Relaxed structures: ZrTiV2N4

The amount of P in ZrTiV2N4 was varied, by putting it in place of one N atom (next to 3 Ti and 3 Zr) in cells of 48 and 16 atoms. In each cell the atoms and the lattice relaxed.

ZrTiV2N4 (R-3m), relaxed in PBEsol:
{"group": "R-3m", "cell": {"a": 2.996, "c": 58.453}, "sites": [["N", "6c", 0, 0, 0.0687], ["N", "6c", 0, 0, 0.1871], ["N", "6c", 0, 0, 0.3128], ["N", "6c", 0, 0, 0.4406], ["Ti", "3a", 0, 0, 0], ["Ti", "3b", 0, 0, 0.5], ["V", "6c", 0, 0, 0.1266], ["V", "6c", 0, 0, 0.246], ["Zr", "6c", 0, 0, 0.3779]]}

ZrTiV2N4 (R-3m), relaxed in HSE06:
{"group": "R-3m", "cell": {"a": 2.999, "c": 58.33}, "sites": [["N", "6c", 0, 0, 0.0686], ["N", "6c", 0, 0, 0.1869], ["N", "6c", 0, 0, 0.3128], ["N", "6c", 0, 0, 0.4407], ["Ti", "3a", 0, 0, 0], ["Ti", "3b", 0, 0, 0.5], ["V", "6c", 0, 0, 0.1261], ["V", "6c", 0, 0, 0.2456], ["Zr", "6c", 0, 0, 0.378]]}

P substituting for N (next to 3 Ti and 3 Zr) in ZrTiV2N4 (R-3m), 4.17% P, relaxed in r2SCAN (doubtful: the cells may differ in a second way, such as a distortion that only some of them made, so their differences needn't come from the stated change):
48
Lattice="-4.578 -2.6431 -0.0011 4.5788 -2.6445 0.0006 1.5297 0.8831 19.7467" pbc="T T T"
Ti -1.513 -2.805 0.113
Ti -4.446 -2.567 0.126
Ti 1.393 -2.552 0.113
N -3.034 -1.751 1.32
N -0.014 -1.754 1.338
N 3.053 -1.78 1.339
Zr 0.003 -3.524 2.738
Zr -1.53 -0.884 2.693
Zr 1.528 -0.879 2.738
N 1.535 -2.665 4.116
N -1.54 -2.626 4.115
N 0.012 0.007 4.11
V 0.009 -1.759 5.16
V 3.06 -1.757 5.161
V -3.056 -1.764 5.361
N -0.06 -3.492 6.394
N 1.525 -0.95 6.394
N -1.475 -0.852 6.397
V 1.518 -2.849 7.457
V -1.708 -2.549 7.457
V 0.163 0.094 7.476
N -3.05 -1.761 8.734
N -0.001 -1.76 8.671
N 3.054 -1.765 8.671
Ti -0.001 -3.527 9.84
Ti -1.511 -0.872 9.837
Ti 1.524 -0.882 9.841
N -1.516 -2.649 11.041
N 1.527 -2.633 11.042
N -0.01 -0.006 11.024
V -2.972 -1.716 12.244
V -0.004 -1.844 12.261
V 2.98 -1.726 12.261
N 0.011 -3.602 13.325
N -1.464 -0.845 13.331
N 1.465 -0.834 13.325
V -1.516 -2.647 14.269
V 1.528 -2.634 14.269
V 0.005 0.003 14.745
N -3.081 -1.779 15.591
N 3.09 -1.78 15.59
N 0.004 -1.721 15.59
Zr 0.005 -3.386 16.98
Zr -1.642 -0.948 16.987
Zr 1.649 -0.947 16.981
P 0.005 0.003 18.538
N -1.519 -2.643 18.59
N 1.53 -2.639 18.59

P substituting for N (next to 3 Ti and 3 Zr) in ZrTiV2N4 (R-3m), 4.17% P, relaxed in PBEsol (doubtful: the cells may differ in a second way, such as a distortion that only some of them made, so their differences needn't come from the stated change):
48
Lattice="-4.5351 -2.6184 -0.0006 4.5379 -2.6232 0.0003 1.5135 0.8738 19.6222" pbc="T T T"
Ti -1.497 -2.78 0.117
Ti -4.403 -2.542 0.126
Ti 1.382 -2.53 0.117
N 3.026 -1.774 1.321
N -2.999 -1.731 1.308
N -0.02 -1.734 1.321
Zr 0.003 -3.492 2.71
Zr -1.513 -0.873 2.678
Zr 1.515 -0.875 2.711
N -1.522 -2.606 4.105
N 1.52 -2.638 4.106
N 0.012 0.007 4.099
V 0.014 -1.748 5.149
V 3.031 -1.737 5.15
V -3.031 -1.75 5.287
N -0.049 -3.463 6.363
N 1.514 -0.934 6.364
N -1.465 -0.846 6.357
V 1.511 -2.801 7.432
V -1.668 -2.533 7.432
V 0.149 0.086 7.435
N 3.029 -1.753 8.595
N -0.001 -1.742 8.595
N -3.029 -1.749 8.678
Ti -0.004 -3.489 9.791
Ti -1.507 -0.87 9.787
Ti 1.515 -0.883 9.791
N -1.5 -2.629 10.974
N 1.511 -2.608 10.974
N -0.011 -0.006 10.979
V -2.938 -1.696 12.112
V -0.01 -1.822 12.166
V 2.954 -1.721 12.166
N 0.014 -3.565 13.236
N 1.458 -0.829 13.236
N -1.464 -0.845 13.25
V -1.502 -2.635 14.243
V 1.505 -2.607 14.243
V 0.001 0.001 14.604
N -3.048 -1.76 15.474
N 3.051 -1.764 15.479
N 0.001 -1.717 15.478
Zr 0.003 -3.375 16.874
Zr -1.615 -0.932 16.877
Zr 1.616 -0.933 16.874
N -1.506 -2.619 18.446
N 1.517 -2.618 18.446
P 0.001 0.001 18.432

P substituting for N (next to 3 Ti and 3 Zr) in ZrTiV2N4 (R-3m), 12.5% P, relaxed in r2SCAN:
16
Lattice="1.5328 2.6549 0 -1.5328 2.6549 0 0 -1.7699 20.3456" pbc="T T T"
Ti 0 0 0.523
N 0 3.54 1.631
Zr 0 1.77 3.001
N 0 0 4.401
V 0 3.54 5.633
N 0 1.77 6.656
V 0 0 7.656
N 0 3.54 8.917
Ti 0 1.77 10.142
N 0 0 11.271
V 0 3.54 12.37
N 0 1.77 13.557
V 0 0 14.766
N 0 3.54 15.801
Zr 0 1.77 17.135
P 0 0 19.129

P substituting for N (next to 3 Ti and 3 Zr) in ZrTiV2N4 (R-3m), 12.5% P, relaxed in PBEsol:
16
Lattice="1.5173 2.628 0 -1.5173 2.628 0 0 -1.752 20.3007" pbc="T T T"
Ti 0 0 0.548
N 0 3.504 1.633
Zr 0 1.752 3.01
N 0 0 4.425
V 0 3.504 5.613
N 0 1.752 6.655
V 0 0 7.664
N 0 3.504 8.893
Ti 0 1.752 10.118
N 0 0 11.25
V 0 3.504 12.329
N 0 1.752 13.515
V 0 0 14.711
N 0 3.504 15.738
Zr 0 1.752 17.072
P 0 0 19.081

P substituting for N (next to 3 Ti and 3 Zr) in ZrTiV2N4 (R-3m), 12.5% P, relaxed in HISS:
16
Lattice="1.5319 2.6533 0 -1.5319 2.6533 0 0 -1.7689 19.9109" pbc="T T T"
Ti 0 0 0.508
N 0 3.538 1.607
Zr 0 1.769 2.946
N 0 0 4.307
V 0 3.538 5.605
N 0 1.769 6.502
V 0 0 7.406
N 0 3.538 8.705
Ti 0 1.769 9.935
N 0 0 10.99
V 0 3.538 12.093
N 0 1.769 13.28
V 0 0 14.458
N 0 3.538 15.492
Zr 0 1.769 16.764
P 0 0 18.732

P substituting for N (next to 3 Ti and 3 Zr) in ZrTiV2N4 (R-3m), 12.5% P, relaxed in HSE06:
16
Lattice="1.5302 2.6503 0 -1.5302 2.6503 0 0 -1.7669 20.0736" pbc="T T T"
Ti 0 0 0.528
N 0 3.534 1.62
Zr 0 1.767 2.969
N 0 0 4.358
V 0 3.534 5.627
N 0 1.767 6.564
V 0 0 7.485
N 0 3.534 8.785
Ti 0 1.767 10.008
N 0 0 11.1
V 0 3.534 12.201
N 0 1.767 13.374
V 0 0 14.564
N 0 3.534 15.595
Zr 0 1.767 16.898
P 0 0 18.875
